Relaxed structures: WMoGe2Si2

Films of WMoGe2Si2 with (100) faces were cut to different thicknesses. Each has the bulk's composition, and bare surfaces. Indices refer to the conventional cell of the ordered crystal (C2/m). The in-plane lattice was held at the bulk's, and all atoms relaxed.

The (100) surface of WMoGe2Si2 (C2/m), 4.0 Å film, relaxed in PBE (GPAW):
6
Lattice="3.2814 0 0 0 6.5702 0 0 0 15.6608" pbc="T T F"
Ge 0 0.004 6.232
Si 0 3.275 6.837
Mo 1.641 1.638 7.83
W 1.641 4.923 7.83
Si 0 0.001 8.824
Ge 0 3.272 9.428

The (100) surface of WMoGe2Si2 (C2/m), 8.1 Å film, relaxed in PBE (GPAW):
12
Lattice="3.2814 0 0 0 6.5702 0 0 0 19.699" pbc="T T F"
Ge 0 0.002 6.389
Si 0 3.296 6.68
Mo 1.641 1.624 7.876
W 1.641 4.947 7.868
Si 0 0.047 9.118
Ge 0 3.219 9.208
Ge 1.641 4.98 10.491
Si 1.641 1.582 10.581
Mo 0 0.005 11.823
W 0 3.252 11.831
Si 1.641 4.903 13.019
Ge 1.641 1.627 13.31

The (100) surface of WMoGe2Si2 (C2/m), 12.1 Å film, relaxed in PBE (GPAW):
18
Lattice="3.2814 0 0 0 6.5702 0 0 0 23.7371" pbc="T T F"
Ge 0 6.567 6.374
Si 0 3.291 6.657
Mo 1.641 1.624 7.862
W 1.641 4.941 7.854
Si 0 0.026 9.087
Ge 0 3.236 9.187
Si 1.641 1.584 10.536
Ge 1.641 4.971 10.525
W 0 3.276 11.869
Mo 0 6.561 11.869
Ge 1.641 1.581 13.213
Si 1.641 4.968 13.201
Ge 0 3.316 14.55
Si 0 6.526 14.65
W 1.641 1.611 15.883
Mo 1.641 4.927 15.875
Si 0 3.261 17.081
Ge 0 6.555 17.363

The (100) surface of WMoGe2Si2 (C2/m), 16.2 Å film, relaxed in PBE (GPAW):
24
Lattice="3.2814 0 0 0 6.5702 0 0 0 27.7753" pbc="T T F"
Ge 0 6.565 6.365
Si 0 3.292 6.657
Mo 1.641 1.624 7.867
W 1.641 4.941 7.856
Si 0 0.024 9.082
Ge 0 3.237 9.186
Si 1.641 1.583 10.53
Ge 1.641 4.971 10.518
W 0 3.276 11.864
Mo 0 6.561 11.865
Ge 1.641 1.6 13.193
Si 1.641 4.943 13.174
Ge 0 3.304 14.582
Si 0 6.532 14.601
W 1.641 1.629 15.911
Mo 1.641 4.914 15.911
Si 0 3.321 17.246
Ge 0 6.504 17.258
Ge 1.641 1.667 18.59
Si 1.641 4.88 18.693
Mo 0 3.281 19.909
W 0 6.534 19.919
Si 1.641 1.613 21.118
Ge 1.641 4.91 21.41
